Relaxed structures: KV5S8

One point defect at a time was put into KV5S8: S vacancy (site 1 of 4); V vacancy (site 3 of 3); S interstitial. The perfect cell has 28 atoms. Its lattice was held, and the atoms relaxed.

KV5S8 (C2/m), spin-polarized, relaxed in r2SCAN:
{"group": "C2/m", "cell": {"a": 17.949, "b": 3.469, "c": 8.545, "beta": 105.33}, "sites": [["K", "2a", 0, 0, 0], ["S", "4i", 0.0767, 0, 0.6603], ["S", "4i", 0.0823, 0.5, 0.3149], ["S", "4i", 0.1638, 0.5, 0.9882], ["S", "4i", 0.2384, 0.5, 0.6576], ["V", "2d", 0, 0.5, 0.5], ["V", "4i", 0.1538, 0, 0.4741], ["V", "4i", 0.2119, 0, 0.8495]]}

A neutral S vacancy (site 1 of 4) in KV5S8 (C2/m), 28-atom cell, spin-polarized, relaxed in r2SCAN:
27
Lattice="0 6.9381 0 2.2265 0 -8.2499 -8.9746 -1.7345 0.0361" pbc="T T T"
K 2.152 0.006 -8.187
S -0.758 1.733 -8.137
S -0.702 5.205 -8.101
V -1.937 0.007 -6.968
V -1.976 3.464 -7.028
S -5.973 -0.043 -5.598
S -5.978 3.508 -5.603
S 0.063 3.466 -5.54
S 0.097 0.009 -5.401
S -2.861 1.746 -5.39
S -2.803 5.189 -5.4
V -5.151 1.738 -4.321
V -4.982 5.195 -4.278
V 1.088 1.865 -4.247
V 1.078 5.08 -4.245
V -1.722 -0.002 -3.877
V -1.622 3.46 -3.869
S -3.957 -0.012 -2.783
S -6.865 1.739 -2.755
S -3.916 3.478 -2.788
S -0.68 1.682 -2.592
S -0.679 5.255 -2.594
V -4.839 1.731 -1.216
V -4.688 5.206 -1.211
S -6.009 -0.061 -0.157
S -6.035 3.535 -0.19
K -8.889 1.732 0.022

A neutral S vacancy (site 1 of 4) in KV5S8 (C2/m), 28-atom cell, spin-polarized, relaxed in PBEsol:
27
Lattice="0 6.4 0 2.0633 0 -8.098 -8.5445 -1.6 -0.026" pbc="T T T"
K -6.441 1.57 -8.066
S -3.84 3.221 -8.069
V -1.812 3.183 -7.035
V -1.803 0.006 -6.943
S 0.037 3.237 -5.592
S -2.787 4.769 -5.575
S -5.638 -0.094 -5.476
S 0.069 0.038 -5.367
S -5.646 3.262 -5.407
S -2.793 1.591 -5.334
V 1.012 1.897 -4.163
V -4.981 1.548 -4.091
V -1.704 3.391 -4.052
V 0.918 4.636 -4.12
V -4.436 4.821 -4.123
V -1.836 -0.255 -4.016
S -0.782 1.558 -2.745
S -3.67 3.166 -2.689
S -3.736 -0.001 -2.617
S -6.633 1.686 -2.575
S -0.749 4.827 -2.52
V -4.65 1.721 -1.121
V -4.588 4.653 -1.128
S -5.799 -0.041 -0.111
K -8.537 -1.578 -0.041
S -2.672 1.588 -0.042
S -2.667 4.799 -0.039

A neutral V vacancy (site 3 of 3) in KV5S8 (C2/m), 28-atom cell, spin-polarized, relaxed in r2SCAN:
27
Lattice="0 6.9381 0 2.2265 0 -8.2499 -8.9746 -1.7345 0.0361" pbc="T T T"
K 2.183 3.484 -8.193
K -6.691 5.192 -8.204
S -0.769 1.735 -8.142
S -0.783 5.202 -8.077
V -1.966 -0.033 -7.098
V -1.966 3.503 -7.098
S -5.94 3.484 -5.553
S -5.936 -0.016 -5.543
S 0.126 0.004 -5.499
S 0.141 3.466 -5.473
S -2.776 1.737 -5.45
S -2.819 5.201 -5.407
V -5.026 1.739 -4.193
V 1.092 1.701 -4.111
V -5.15 5.196 -4.114
V 1.085 5.239 -4.129
V -1.622 0.015 -3.982
V -1.61 3.455 -3.984
S -3.896 0.044 -2.907
S -3.892 3.423 -2.901
S -6.853 1.739 -2.757
S -6.891 5.199 -2.696
S -0.785 1.736 -2.605
S -0.812 5.203 -2.62
V -4.846 1.733 -1.265
S -5.997 0.061 -0.069
S -5.994 3.407 -0.069

A neutral V vacancy (site 3 of 3) in KV5S8 (C2/m), 28-atom cell, spin-polarized, relaxed in PBEsol:
27
Lattice="0 6.4 0 2.0633 0 -8.098 -8.5445 -1.6 -0.026" pbc="T T T"
K -6.446 1.606 -8.114
K -6.478 4.793 -8.123
S -0.707 4.807 -8.07
V -1.847 0.032 -6.963
V -1.85 3.174 -6.969
S -5.664 0.001 -5.556
S -5.673 3.197 -5.565
S 0.158 3.189 -5.564
S 0.198 0.01 -5.494
S -2.746 1.602 -5.362
S -2.758 4.801 -5.338
V -5.004 1.606 -4.077
V 1.008 4.696 -4.055
V -5.031 4.79 -4.055
V -1.457 0 -4.027
V 1.011 1.703 -4.046
V -1.459 3.199 -4.029
S -3.725 0.02 -2.85
S -3.718 3.179 -2.851
S -6.627 1.6 -2.55
S -6.681 4.794 -2.635
S -0.818 1.608 -2.544
S -0.824 4.792 -2.542
V -4.687 1.601 -1.096
S -5.769 -0.049 -0.031
S -2.708 1.601 -0.036
S -5.778 3.249 -0.041
